Relaxed structures: Hf2S3Se

In a sheet of Hf2S3Se, every Hf atom was replaced by Ti, Zr or Sn. Each began in the structure of Hf2S3Se, and the atoms and the in-plane lattice relaxed within its symmetry.

A sheet of Hf2S3Se, relaxed in PBE (GPAW):
6
Lattice="6.3728 0 0 0 3.6811 0 0 0 16.07" pbc="T T F"
Se 2.121 0 6.498
S 5.314 1.841 6.699
Hf 6.36 0 8.132
Hf 3.199 1.841 8.141
S 4.239 0 9.563
S 1.07 1.841 9.554

A sheet of Hf2S3Se, relaxed in rVV10 (VASP):
6
Lattice="6.4047 0 0 0 3.6992 0 0 0 16.07" pbc="T T F"
Se 2.132 0 6.485
S 5.34 1.85 6.698
Hf 6.392 0 8.132
Hf 3.216 1.85 8.145
S 4.26 0 9.569
S 1.076 1.85 9.558

A sheet of Ti2S3Se, relaxed in PBE (GPAW):
6
Lattice="5.9614 0 0 0 3.4388 0 0 0 15.936" pbc="T T F"
Se 1.984 0 6.453
S 4.972 1.719 6.653
Ti 5.94 0 8.071
Ti 2.998 1.719 8.092
S 3.967 0 9.475
S 1.004 1.719 9.457

A sheet of Ti2S3Se, relaxed in rVV10 (VASP):
6
Lattice="6.0041 0 0 0 3.4625 0 0 0 15.936" pbc="T T F"
Se 1.999 0 6.441
S 5.008 1.731 6.652
Ti 5.981 0 8.071
Ti 3.02 1.731 8.098
S 3.995 0 9.48
S 1.012 1.731 9.46

A sheet of Ti2S3Se, relaxed in PBEsol (CP2K):
6
Lattice="5.8726 0 0 0 3.3854 0 0 0 15.936" pbc="T T F"
Se 1.954 0 6.445
S 4.898 1.693 6.65
Ti 5.85 0 8.073
Ti 2.955 1.693 8.093
S 3.908 0 9.48
S 0.989 1.693 9.462

A sheet of Zr2S3Se, relaxed in rVV10 (VASP):
6
Lattice="6.4687 0 0 0 3.7353 0 0 0 16.0721" pbc="T T F"
Se 2.155 0 6.484
S 5.392 1.868 6.695
Zr 6.456 0 8.135
Zr 3.248 1.868 8.161
S 4.304 0 9.585
S 1.086 1.868 9.57

A sheet of Zr2S3Se, relaxed in PBEsol (CP2K):
6
Lattice="6.3426 0 0 0 3.6633 0 0 0 16.0721" pbc="T T F"
Se 2.112 0 6.484
S 5.289 1.832 6.688
Zr 6.33 0 8.137
Zr 3.183 1.832 8.156
S 4.221 0 9.586
S 1.064 1.832 9.578

A sheet of Sn2S3Se, relaxed in rVV10 (VASP):
6
Lattice="6.5253 0 0 0 3.7718 0 0 0 16.0366" pbc="T T F"
Se 2.177 0 6.454
S 5.432 1.886 6.637
Sn 6.515 0 8.113
Sn 3.274 1.886 8.115
S 4.349 0 9.602
S 1.091 1.886 9.596

A sheet of Sn2S3Se, relaxed in PBEsol (CP2K):
6
Lattice="6.4799 0 0 0 3.7458 0 0 0 16.0366" pbc="T T F"
Se 2.162 0 6.463
S 5.395 1.873 6.629
Sn 6.472 0 8.11
Sn 3.248 1.873 8.112
S 4.319 0 9.604
S 1.083 1.873 9.598

A sheet of Ti2S3Se, held on the lattice of Hf2S3Se, relaxed in PBE (GPAW):
6
Lattice="6.3718 0 0 0 3.6824 0 0 0 16.07" pbc="T T F"
Se 2.147 0 6.627
S 5.328 1.841 6.821
Ti 0.001 0 8.018
Ti 3.14 1.841 8.274
S 4.246 0 9.423
S 1.067 1.841 9.424

A sheet of Ti2S3Se, held on the lattice of Hf2S3Se, relaxed in PBEsol (CP2K):
6
Lattice="6.2611 0 0 0 3.6197 0 0 0 16.07" pbc="T T F"
Se 2.104 0 6.609
S 5.227 1.81 6.815
Ti 6.247 0 8.069
Ti 3.109 1.81 8.229
S 4.174 0 9.435
S 1.053 1.81 9.429
